Relaxed structures: Sr2Cu2SSeF2

In Sr2Cu2SSeF2, one Cu atom in 8 was replaced by Mg, Mn or Zn. All runs used one cell of 32 atoms, in which the atoms and the lattice relaxed.

Sr2Cu2SSeF2 (P4mm), relaxed in PBEsol (our DFT code):
{"group": "P4mm", "cell": {"a": 3.953, "c": 8.658}, "sites": [["Cu", "2c", 0, 0.5, 0.3165], ["F", "2c", 0, 0.5, 0.8338], ["S", "1b", 0.5, 0.5, 0.1664], ["Se", "1a", 0, 0, 0.4948], ["Sr", "1a", 0, 0, 0.9994], ["Sr", "1b", 0.5, 0.5, 0.667]]}

Sr2Cu2SSeF2 (P4mm), relaxed in vdW-DF3-opt1 (Quantum ESPRESSO):
{"group": "P4mm", "cell": {"a": 3.965, "c": 8.637}, "sites": [["Cu", "2c", 0, 0.5, 0.3166], ["F", "2c", 0, 0.5, 0.8338], ["S", "1b", 0.5, 0.5, 0.1634], ["Se", "1a", 0, 0, 0.4971], ["Sr", "1a", 0, 0, 0.9996], ["Sr", "1b", 0.5, 0.5, 0.6671]]}

Sr2Cu2SSeF2 (P4mm), relaxed in r2SCAN+rVV10 (our DFT code):
{"group": "P4mm", "cell": {"a": 3.972, "c": 8.706}, "sites": [["Cu", "2c", 0, 0.5, 0.3169], ["F", "2c", 0, 0.5, 0.8337], ["S", "1a", 0, 0, 0.165], ["Se", "1b", 0.5, 0.5, 0.4953], ["Sr", "1a", 0, 0, 0.6681], ["Sr", "1b", 0.5, 0.5, 0.9984]]}

Sr2Cu2SSeF2 (P4mm), relaxed in HISS (our DFT code):
{"group": "P4mm", "cell": {"a": 4.002, "c": 8.797}, "sites": [["Cu", "2c", 0, 0.5, 0.3179], ["F", "2c", 0, 0.5, 0.8336], ["S", "1b", 0.5, 0.5, 0.1641], ["Se", "1a", 0, 0, 0.4948], ["Sr", "1a", 0, 0, 0.9961], ["Sr", "1b", 0.5, 0.5, 0.6701]]}

Mg substituting for Cu in Sr2Cu2SSeF2 (P4mm), 1 in 8, relaxed in r2SCAN (our DFT code):
32
Lattice="0 8.1485 0 -8.0021 0 0 4.0011 4.0742 8.9597" pbc="T T T"
Sr -4.017 4.074 0.063
Sr 0.016 4.074 0.063
Sr -4.002 8.148 0.091
Sr 0.001 8.148 0.091
F -3.998 2.04 1.458
F -0.003 2.04 1.458
F -6.002 4.074 1.49
F -2.001 4.074 1.493
F -3.998 6.108 1.458
F -0.003 6.108 1.458
F -6.002 8.148 1.489
F -2.001 8.148 1.493
Sr -6.002 2.042 2.906
Sr -2.001 2.035 2.946
Sr -6.002 6.107 2.906
Sr -2.001 6.114 2.946
Se -4 4.074 4.371
Se -0.001 4.074 4.371
Se -3.973 8.148 4.499
Se -0.028 8.148 4.499
Cu 2.001 4.074 6.036
Mg 2.001 8.148 6.014
Cu -2.001 4.074 6.142
Cu -2.001 8.148 6.128
Cu -3.989 5.641 6.294
Cu -0.012 5.641 6.294
Cu -3.989 10.656 6.294
Cu -0.012 10.656 6.294
S -2.001 6.17 7.438
S -2.001 10.127 7.438
S 2.001 6.183 7.463
S 2.001 10.114 7.463

Mg substituting for Cu in Sr2Cu2SSeF2 (P4mm), 1 in 8, relaxed in PBEsol (our DFT code):
32
Lattice="0 7.9572 0 -7.9977 0 0 3.9989 3.9786 8.8034" pbc="T T T"
Sr -4.008 7.957 0.025
Sr 0.009 7.957 0.025
Sr -7.97 3.979 0.059
Sr -4.027 3.979 0.059
F -1.999 3.979 1.441
F -4.001 1.987 1.473
F 0.002 1.987 1.473
F -5.998 3.979 1.474
F -4.001 5.97 1.473
F 0.002 5.97 1.473
F -5.998 7.957 1.478
F -1.999 7.957 1.456
Sr -5.998 2 2.888
Sr -1.999 1.998 2.896
Sr -5.998 5.957 2.888
Sr -1.999 5.959 2.896
Se -3.986 3.979 4.407
Se -0.012 3.979 4.407
Se -3.951 7.957 4.455
Se -0.048 7.957 4.455
Cu 1.999 3.979 5.943
Cu -1.999 3.979 6.013
Cu -3.93 5.871 6.03
Cu -0.069 5.871 6.03
Mg 1.999 7.957 5.973
Cu -3.93 10.043 6.03
Cu -0.069 10.043 6.03
Cu -1.999 7.957 6.08
S 1.999 5.932 7.335
S 1.999 9.983 7.335
S -1.999 5.962 7.371
S -1.999 9.952 7.371

Mg substituting for Cu in Sr2Cu2SSeF2 (P4mm), 1 in 8, relaxed in r2SCAN+rVV10 (our DFT code):
32
Lattice="0 8.0574 0 -7.9823 0 0 3.9911 4.0287 8.8735" pbc="T T T"
Sr -3.995 8.057 0.047
Sr 0.004 8.057 0.047
Sr -4.011 4.029 0.069
Sr 0.02 4.029 0.069
F -3.99 2.008 1.461
F -0.001 2.008 1.461
F -5.987 4.029 1.489
F -1.996 4.029 1.477
F -3.99 6.05 1.461
F -0.001 6.05 1.461
F -5.987 8.057 1.479
F -1.996 8.057 1.472
Sr -5.987 2.017 2.89
Sr -1.996 2.012 2.915
Sr -5.987 6.04 2.89
Sr -1.996 6.045 2.915
Se -3.985 4.029 4.344
Se -0.006 4.029 4.344
Se -3.96 8.057 4.493
Se -0.032 8.057 4.493
Cu 1.996 4.029 6.008
Mg 1.996 8.057 6.006
Cu -1.996 4.029 6.057
Cu -1.996 8.057 6.106
Cu -3.962 5.719 6.151
Cu -0.029 5.719 6.151
Cu -3.962 10.396 6.151
Cu -0.029 10.396 6.151
S -1.996 6.078 7.406
S 1.996 6.082 7.409
S -1.996 10.037 7.406
S 1.996 10.032 7.409

Mn substituting for Cu in Sr2Cu2SSeF2 (P4mm), 1 in 8, spin-polarized, relaxed in r2SCAN (our DFT code):
32
Lattice="0 8.0106 0 -8.0114 0 0 4.0057 4.0053 8.782" pbc="T T T"
Sr -4.015 4.01 0.041
Sr -0.018 4.01 0.041
Sr -4.016 8.016 0.031
Sr -0.016 8.016 0.031
F -4.019 2.006 1.469
F -0.014 2.006 1.469
F -6.022 4.01 1.476
F -2.016 4.01 1.473
F -4.019 6.014 1.469
F -0.014 6.014 1.469
F -6.022 8.016 1.47
F -2.016 8.016 1.469
Sr -6.022 2.006 2.912
Sr -2.016 2.008 2.915
Sr -6.022 6.015 2.912
Sr -2.016 6.013 2.915
Se -4.017 4.01 4.442
Se -0.016 4.01 4.442
Se -4.001 8.016 4.449
Se -0.032 8.016 4.449
Cu -2.016 4.01 6.01
Cu 1.989 4.01 6.015
Cu -3.997 5.993 6.019
Cu -0.036 5.993 6.019
Cu -2.016 8.016 5.998
Mn 1.989 8.016 6.026
Cu -3.997 10.038 6.019
Cu -0.036 10.038 6.019
S -2.016 6.015 7.335
S 1.989 5.988 7.328
S -2.016 10.016 7.335
S 1.989 10.043 7.328

Mn substituting for Cu in Sr2Cu2SSeF2 (P4mm), 1 in 8, spin-polarized, relaxed in PBEsol (our DFT code):
32
Lattice="0 7.924 0 -7.9292 0 0 3.9646 3.962 8.6731" pbc="T T T"
Sr -3.974 0.005 0.01
Sr -0.018 0.005 0.01
Sr -3.982 3.967 0.033
Sr -0.009 3.967 0.033
F -1.996 3.967 1.443
F -5.96 7.929 1.443
F -1.996 7.929 1.445
F -3.977 1.981 1.455
F -0.014 1.981 1.455
F -5.96 3.967 1.468
F -3.977 5.953 1.455
F -0.014 5.953 1.455
Sr -5.96 1.984 2.893
Sr -1.996 1.987 2.89
Sr -1.996 5.947 2.89
Sr -5.96 5.95 2.893
Se -3.973 3.967 4.393
Se -0.018 3.967 4.393
Se -3.972 7.929 4.392
Se -0.019 7.929 4.392
Cu -1.996 3.967 5.948
Cu 1.969 3.967 5.944
Cu -3.971 5.945 5.941
Cu -0.021 5.945 5.941
Cu -1.996 7.929 5.925
Cu -3.971 9.913 5.941
Cu -0.021 9.913 5.941
Mn 1.969 7.929 5.971
S 1.969 5.944 7.228
S -1.996 5.953 7.24
S -1.996 9.905 7.24
S 1.969 9.913 7.228

Mn substituting for Cu in Sr2Cu2SSeF2 (P4mm), 1 in 8, spin-polarized, relaxed in r2SCAN+rVV10 (our DFT code):
32
Lattice="0 7.972 0 -7.9768 0 0 3.9884 3.986 8.7123" pbc="T T T"
Sr -4.001 3.991 0.036
Sr -0.015 3.991 0.036
Sr -4 7.977 0.026
Sr -0.016 7.977 0.026
F -4.002 1.996 1.46
F -0.014 1.996 1.46
F -5.996 3.991 1.467
F -2.008 3.991 1.455
F -4.002 5.985 1.46
F -0.014 5.985 1.46
F -5.996 7.977 1.457
F -2.008 7.977 1.458
Sr -5.996 1.996 2.894
Sr -2.008 1.999 2.895
Sr -5.996 5.986 2.894
Sr -2.008 5.983 2.895
Se -3.998 3.991 4.402
Se -0.017 3.991 4.402
Se -3.984 7.977 4.404
Se -0.031 7.977 4.404
Cu -2.008 7.977 5.947
Cu -2.008 3.991 5.966
Cu 1.981 3.991 5.961
Cu -3.983 5.97 5.967
Cu -0.033 5.97 5.967
Mn 1.981 7.977 5.978
Cu -3.983 9.984 5.967
Cu -0.033 9.984 5.967
S -2.008 5.987 7.288
S 1.981 5.959 7.282
S -2.008 9.967 7.288
S 1.981 9.995 7.282

Zn substituting for Cu in Sr2Cu2SSeF2 (P4mm), 1 in 8, relaxed in r2SCAN (our DFT code):
32
Lattice="0 8.0807 0 -7.9916 0 0 3.9958 4.0404 8.8268" pbc="T T T"
Sr -4.003 4.04 0.02
Sr 0.007 4.04 0.02
Sr -3.997 8.081 0.049
Sr 0.002 8.081 0.049
F -1.998 4.04 1.434
F -4.005 2.033 1.458
F 0.009 2.033 1.458
F -5.994 4.04 1.467
F -4.005 6.048 1.458
F 0.009 6.048 1.458
F -5.994 8.081 1.509
F -1.998 8.081 1.498
Sr -5.994 2.032 2.912
Sr -1.998 2.032 2.892
Sr -5.994 6.049 2.912
Sr -1.998 6.049 2.892
Se -3.984 4.04 4.447
Se -0.012 4.04 4.447
Se -3.946 8.081 4.445
Se -0.05 8.081 4.445
Cu -1.998 4.04 6.035
Cu 1.998 4.04 5.985
Cu -3.998 6.037 6.032
Cu 0.002 6.037 6.032
Cu -3.998 10.124 6.032
Cu 0.002 10.124 6.032
Cu -1.998 8.081 6.057
Zn 1.998 8.081 6.075
S -1.998 6.056 7.348
S -1.998 10.105 7.348
S 1.998 5.914 7.403
S 1.998 10.248 7.403

Zn substituting for Cu in Sr2Cu2SSeF2 (P4mm), 1 in 8, relaxed in PBEsol (our DFT code):
32
Lattice="0 8.0065 0 -7.924 0 0 3.962 4.0033 8.7102" pbc="T T T"
Sr -7.915 4.003 0.012
Sr -3.971 4.003 0.012
Sr -3.965 8.007 0.033
Sr 0.003 8.007 0.033
F -3.97 2.011 1.441
F 0.008 2.011 1.441
F -1.981 4.003 1.417
F -3.97 5.995 1.441
F 0.008 5.995 1.441
F -5.943 4.003 1.454
F -5.943 8.007 1.493
F -1.981 8.007 1.476
Sr -5.943 2.013 2.889
Sr -1.981 2.013 2.868
Sr -5.943 5.994 2.889
Sr -1.981 5.994 2.868
Se -3.947 4.003 4.381
Se -0.015 4.003 4.381
Se -3.914 8.007 4.397
Se -0.048 8.007 4.397
Cu 1.981 4.003 5.897
Cu -3.951 5.975 5.949
Cu -0.011 5.975 5.949
Cu -3.951 10.038 5.949
Cu -0.011 10.038 5.949
Cu -1.981 4.003 5.956
Cu -1.981 8.007 5.988
Zn 1.981 8.007 5.997
S 1.981 5.873 7.285
S -1.981 5.998 7.258
S -1.981 10.015 7.258
S 1.981 10.14 7.285

Zn substituting for Cu in Sr2Cu2SSeF2 (P4mm), 1 in 8, relaxed in vdW-DF3-opt1 (Quantum ESPRESSO):
32
Lattice="0 8.0153 0 -7.9428 0 0 3.9714 4.0076 8.7002" pbc="T T T"
Sr -7.933 4.008 0.005
Sr -3.981 4.008 0.005
Sr -3.979 8.015 0.037
Sr 0.008 8.015 0.037
F -3.983 2.017 1.438
F 0.011 2.017 1.438
F -5.957 4.008 1.45
F -1.986 4.008 1.408
F -3.983 5.999 1.438
F 0.011 5.999 1.438
F -5.957 8.015 1.494
F -1.986 8.015 1.472
Sr -5.957 2.016 2.889
Sr -1.986 2.018 2.857
Sr -5.957 5.999 2.889
Sr -1.986 5.998 2.857
Se -3.957 4.008 4.363
Se -0.015 4.008 4.363
Se -3.91 8.015 4.356
Se -0.062 8.015 4.356
Cu 1.986 4.008 5.891
Cu -3.973 5.99 5.945
Cu 0.002 5.99 5.945
Cu -3.973 10.04 5.945
Cu 0.002 10.04 5.945
Cu -1.986 4.008 5.952
Cu -1.986 8.015 5.978
Zn 1.986 8.015 5.971
S 1.986 5.873 7.322
S -1.986 6.005 7.271
S -1.986 10.025 7.271
S 1.986 10.157 7.322

Zn substituting for Cu in Sr2Cu2SSeF2 (P4mm), 1 in 8, relaxed in r2SCAN+rVV10 (our DFT code):
32
Lattice="0 8.042 0 -7.9541 0 0 3.9771 4.021 8.7607" pbc="T T T"
Sr -3.984 4.021 0.015
Sr 0.007 4.021 0.015
Sr -3.982 8.042 0.046
Sr 0.005 8.042 0.046
F -3.987 2.023 1.448
F 0.01 2.023 1.448
F -1.989 4.021 1.425
F -3.987 6.019 1.448
F 0.01 6.019 1.448
F -5.966 4.021 1.458
F -5.966 8.042 1.502
F -1.989 8.042 1.487
Sr -5.966 2.023 2.897
Sr -1.989 2.023 2.873
Sr -5.966 6.019 2.897
Sr -1.989 6.019 2.873
Se -3.965 4.021 4.407
Se -0.012 4.021 4.407
Se -3.927 8.042 4.402
Se -0.05 8.042 4.402
Cu 1.989 4.021 5.936
Cu -1.989 4.021 5.988
Cu -3.98 6.012 5.983
Cu 0.003 6.012 5.983
Cu -1.989 8.042 6.009
Zn 1.989 8.042 6.03
Cu -3.98 10.072 5.983
Cu 0.003 10.072 5.983
S -1.989 6.027 7.304
S -1.989 10.057 7.304
S 1.989 5.886 7.358
S 1.989 10.198 7.358
